Crystal record: La3Sn2Ga (P-3m1)

La3Sn2Ga was built from La3In2Ga (P-3m1) by replacing In by Sn.

Method
PBEsol: plane-wave DFT (our DFT code), gave the structure
HSE06: hybrid DFT (our DFT code), relaxed for itself
PET-MAD-S 1.6: machine-learned potential, relaxed for itself
r2SCAN: meta-GGA DFT (our DFT code), relaxed for itself

Computing times, on virtual CPUs of a shared AMD EPYC server
Method | k-points | One run
PBEsol (our DFT code) | 9×9×6 | 34 s on 1 CPU
r2SCAN (our DFT code) | 9×9×6 | 33 s on 1 CPU
mBEEF (VASP) | 9×9×6 | not given
HSE06 (our DFT code) | 7×7×5 | 33 s on 6 CPUs
PET-MAD-S 1.6 | n/a | 1.4 s on 1 CPU
One run is the wall time to compute the 6-atom cell from scratch, at fixed geometry with those k-points, plus any analysis of its bands, orbitals and charges, which differs between methods.

A machine-learned potential finds that this structure, once disturbed, distorts and gains at least 62 meV per atom. HSE06 tends to make a metal's bands too wide and its moments too large, so a GGA is often nearer to measurement. The density of states is a broadened average over interpolated bands, and can be 20% or more from the value at the Fermi level itself.

Properties
Property | PBEsol | HSE06 | PET-MAD-S 1.6 | r2SCAN
Formation energy (eV/atom) | −0.651 | −0.698 | −0.697 | −0.697
Volume per atom (Å³) | 28.58 | 29.96 | 30.24 | 30.06
Density of states at E_F (states/eV per atom) | 0.91 | 0.60 | n/a | 0.75
Highest phonon at Γ (cm⁻¹) | 138 | 137 | 128 | 135

It has no band gap in PBEsol. It has none in HSE06 either. LDA in the program GPAW has no result, as it didn't converge within the allowed steps.

Stability
At 0 K, PBEsol finds it unstable against strain.

Structure
The crystal is trigonal (P-3m1). Its primitive cell in fractional coordinates:
a, b, c = 5.471, 5.471, 6.615 Å; α, β, γ = 90°, 90°, 120°
Ga 0 0 0.5
Sn 0.3333 0.6667 0.8134
Sn 0.6667 0.3333 0.1866
La 0 0 0
La 0.3333 0.6667 0.3171
La 0.6667 0.3333 0.6829